Relaxed structures: Sb2AsTe2

In Sb2AsTe2, a fraction x of the Te atoms was replaced by Se. Every composition used one cell of 10 atoms with 4 of these sites, and the atoms and the lattice relaxed.

Sb4As2Te3Se (Cm), relaxed in rev-vdW-DF2 (VASP):
{"group": "Cm", "cell": {"a": 11.634, "b": 4.162, "c": 13.043, "beta": 113.32}, "sites": [["As", "2a", 0.1074, 0, 0.5093], ["As", "2a", 0.3893, 0.5, 0.5026], ["Sb", "2a", 0.0798, 0, 0.8889], ["Sb", "2a", 0.2047, 0.5, 0.6596], ["Sb", "2a", 0.2929, 0, 0.3522], ["Sb", "2a", 0.4178, 0.5, 0.0978], ["Se", "2a", 0.0111, 0.5, 0.7215], ["Te", "2a", 0.1681, 0.5, 0.0865], ["Te", "2a", 0.3297, 0, 0.8994], ["Te", "2a", 0.4991, 0, 0.2823]]}

Sb2AsTeSe (C2/m), relaxed in rev-vdW-DF2 (VASP):
{"group": "C2/m", "cell": {"a": 11.541, "b": 4.124, "c": 12.848, "beta": 113.3}, "sites": [["As", "4i", 0.1095, 0, 0.5024], ["Sb", "4i", 0.0789, 0, 0.8897], ["Sb", "4i", 0.2077, 0.5, 0.6556], ["Se", "4i", 0.0135, 0.5, 0.7202], ["Te", "4i", 0.1661, 0.5, 0.0914]]}

Sb4As2TeSe3 (Cm), relaxed in rev-vdW-DF2 (VASP):
{"group": "Cm", "cell": {"a": 11.302, "b": 4.106, "c": 12.891, "beta": 114.33}, "sites": [["As", "2a", 0.1192, 0, 0.5083], ["As", "2a", 0.3933, 0.5, 0.4963], ["Sb", "2a", 0.0784, 0, 0.8877], ["Sb", "2a", 0.2189, 0.5, 0.6631], ["Sb", "2a", 0.2918, 0, 0.3421], ["Sb", "2a", 0.4148, 0.5, 0.1028], ["Se", "2a", 0.0162, 0.5, 0.7191], ["Se", "2a", 0.3234, 0, 0.9174], ["Se", "2a", 0.4863, 0, 0.2744], ["Te", "2a", 0.1577, 0.5, 0.0887]]}

Sb2AsSe2 (C2/m), relaxed in r2SCAN+D3(BJ) (VASP):
{"group": "C2/m", "cell": {"a": 11.115, "b": 4.031, "c": 12.931, "beta": 114.21}, "sites": [["As", "4i", 0.1145, 0, 0.5111], ["Sb", "4i", 0.0871, 0, 0.8982], ["Sb", "4i", 0.2132, 0.5, 0.6629], ["Se", "4i", 0.02, 0.5, 0.73], ["Se", "4i", 0.1717, 0.5, 0.0794]]}

Sb2AsSe2 (C2/m), relaxed in rev-vdW-DF2 (VASP):
{"group": "C2/m", "cell": {"a": 11.062, "b": 4.082, "c": 12.738, "beta": 114.16}, "sites": [["As", "4i", 0.1157, 0, 0.508], ["Sb", "4i", 0.0839, 0, 0.8978], ["Sb", "4i", 0.2181, 0.5, 0.6643], ["Se", "4i", 0.0142, 0.5, 0.7261], ["Se", "4i", 0.1716, 0.5, 0.0843]]}
